Relaxed structures: Be2C

A uniaxial stress strained Be2C along [111]. Positive strain is tensile. The atoms and the rest of the lattice relaxed, so that the only stress is the imposed one.

Be2C (Fm-3m), -0.75% uniaxial strain along [111], relaxed in r2SCAN (our DFT code):
{"group": "R-3m", "cell": {"a": 3.058, "c": 7.428}, "sites": [["Be", "6c", 0, 0, 0.2498], ["C", "3a", 0, 0, 0]]}

Be2C (Fm-3m), -0.75% uniaxial strain along [111], relaxed in PBEsol (VASP):
{"group": "R-3m", "cell": {"a": 3.054, "c": 7.419}, "sites": [["Be", "6c", 0, 0, 0.2499], ["C", "3a", 0, 0, 0]]}

Be2C (Fm-3m), -1.5% uniaxial strain along [111], relaxed in r2SCAN (our DFT code):
{"group": "R-3m", "cell": {"a": 3.061, "c": 7.372}, "sites": [["Be", "6c", 0, 0, 0.2497], ["C", "3a", 0, 0, 0]]}

Be2C (Fm-3m), -1.5% uniaxial strain along [111], relaxed in PBEsol (VASP):
{"group": "R-3m", "cell": {"a": 3.057, "c": 7.363}, "sites": [["Be", "6c", 0, 0, 0.2499], ["C", "3a", 0, 0, 0]]}

Be2C (Fm-3m), -2.25% uniaxial strain along [111], relaxed in r2SCAN (our DFT code):
{"group": "R-3m", "cell": {"a": 3.064, "c": 7.316}, "sites": [["Be", "6c", 0, 0, 0.2497], ["C", "3a", 0, 0, 0]]}

Be2C (Fm-3m), -2.25% uniaxial strain along [111], relaxed in PBEsol (VASP):
{"group": "R-3m", "cell": {"a": 3.06, "c": 7.307}, "sites": [["Be", "6c", 0, 0, 0.2499], ["C", "3a", 0, 0, 0]]}

Be2C (Fm-3m), -2.25% uniaxial strain along [111], other dimensions held, relaxed in r2SCAN (our DFT code):
{"group": "R-3m", "cell": {"a": 3.055, "c": 7.316}, "sites": [["Be", "6c", 0, 0, 0.2497], ["C", "3a", 0, 0, 0]]}

Be2C (Fm-3m), -2.25% uniaxial strain along [111], other dimensions held, relaxed in PBEsol (VASP):
{"group": "R-3m", "cell": {"a": 3.052, "c": 7.307}, "sites": [["Be", "6c", 0, 0, 0.2499], ["C", "3a", 0, 0, 0]]}
